Relaxed structures: GaAl2Sb3

In GaAl2Sb3, every Sb atom was replaced by P, As or Bi. Each began in the structure of GaAl2Sb3, and the atoms and the lattice relaxed within its symmetry.

GaAl2Sb3 (Imm2), relaxed in r2SCAN+rVV10 (VASP):
{"group": "Imm2", "cell": {"a": 4.353, "b": 13.046, "c": 6.144}, "sites": [["Al", "4d", 0, 0.1665, 0.0001], ["Ga", "2b", 0, 0.5, 0.9993], ["Sb", "2a", 0, 0, 0.2521], ["Sb", "4d", 0, 0.3342, 0.2493]]}

GaAl2P3 (Imm2), relaxed in r2SCAN+rVV10 (VASP):
{"group": "Imm2", "cell": {"a": 3.858, "b": 11.573, "c": 5.453}, "sites": [["Al", "4d", 0, 0.1666, 0], ["Ga", "2b", 0, 0.5, 0.0002], ["P", "2a", 0, 0, 0.75], ["P", "4d", 0, 0.3334, 0.7499]]}

GaAl2As3 (Imm2), relaxed in r2SCAN+rVV10 (VASP):
{"group": "Imm2", "cell": {"a": 4.008, "b": 12.007, "c": 5.655}, "sites": [["Al", "4d", 0, 0.1667, 0.9999], ["As", "2a", 0, 0, 0.2496], ["As", "4d", 0, 0.3333, 0.2505], ["Ga", "2b", 0, 0.5, 0.9997]]}

GaAl2Bi3 (Imm2), relaxed in r2SCAN+rVV10 (VASP):
{"group": "Imm2", "cell": {"a": 4.49, "b": 13.434, "c": 6.317}, "sites": [["Al", "4d", 0, 0.1665, 0.0007], ["Bi", "2a", 0, 0, 0.7484], ["Bi", "4d", 0, 0.3336, 0.7503], ["Ga", "2b", 0, 0.5, 0.9996]]}

GaAl2Bi3 (Imm2), held on the lattice of GaAl2Sb3, relaxed in r2SCAN+rVV10 (VASP):
{"group": "Imm2", "cell": {"a": 4.353, "b": 13.046, "c": 6.144}, "sites": [["Al", "4d", 0, 0.1667, 0.9999], ["Bi", "2a", 0, 0, 0.251], ["Bi", "4d", 0, 0.3338, 0.2499], ["Ga", "2b", 0, 0.5, 0.9995]]}
